Crystal record: Cd2Ag3 (Immm)

This crystal was built from Au2Ag3 (Immm) by replacing Au by Cd.

Method
Our DFT code relaxed the cell in r2SCAN, with our DFT code's soft PAW datasets, plane waves to 500 eV, Gaussian smearing of 0.1 eV. A copy was also relaxed with the hybrid HSE06 (our DFT code), PBEsol (our DFT code) and the machine-learned potential SevenNet-l3i5.

Computing times, on virtual CPUs of a shared AMD EPYC server
Method | k-points | One run
r2SCAN (our DFT code) | 14×14×14 | 2.4 min on 2 CPUs
r2SCAN (VASP) | 14×14×14 | not given
PBEsol (our DFT code) | 14×14×14 | 1.9 min on 1 CPU
r2SCAN (our DFT code, second run) | 14×14×14 | 53 s on 2 CPUs
TM (VASP) | 14×14×14 | not given
HSE06 (our DFT code) | 11×11×11 | 39 s on 16 CPUs
SevenNet-l3i5 | n/a | under 1 s on 1 CPU
One run is the wall time to compute the 5-atom cell from scratch, at fixed geometry with those k-points, plus any analysis of its bands, orbitals and charges, which differs between methods.

HSE06 tends to make a metal's bands too wide and its moments too large, so a GGA is often nearer to measurement. The density of states is a broadened average over interpolated bands, and can be 20% or more from the value at the Fermi level itself.

Structure
The crystal is orthorhombic (Immm). Its primitive cell in extended XYZ format, in Å:
5
Lattice="-3.0132 0 0 0 4.0841 0 1.5066 -2.042 -7.4809" pbc="T T T"
Ag 0 0 0
Ag -1.507 2.042 -4.486
Ag 0 0 -2.994
Cd -1.507 2.042 -1.54
Cd 0 0 -5.941

Properties
Property | Method and value
Formation energy (eV/atom) | r2SCAN gives −0.059, HSE06 gives −0.082, PBEsol gives −0.073, SevenNet-l3i5 gives −0.069
Volume per atom (Å³) | r2SCAN gives 18.41, HSE06 gives 18.86, PBEsol gives 17.79, SevenNet-l3i5 gives 19.23
Bulk modulus (GPa) | PBEsol gives 101, SevenNet-l3i5 gives 75
Density of states at E_F (states/eV per atom) | r2SCAN gives 0.25, HSE06 gives 0.24, PBEsol gives 0.26
Highest phonon at Γ (cm⁻¹) | r2SCAN gives 141, PBEsol gives 151, SevenNet-l3i5 gives 128

It has no band gap in r2SCAN. It has none in HSE06 either.

Stability
At 0 K, r2SCAN finds no imaginary vibration at the zone centre.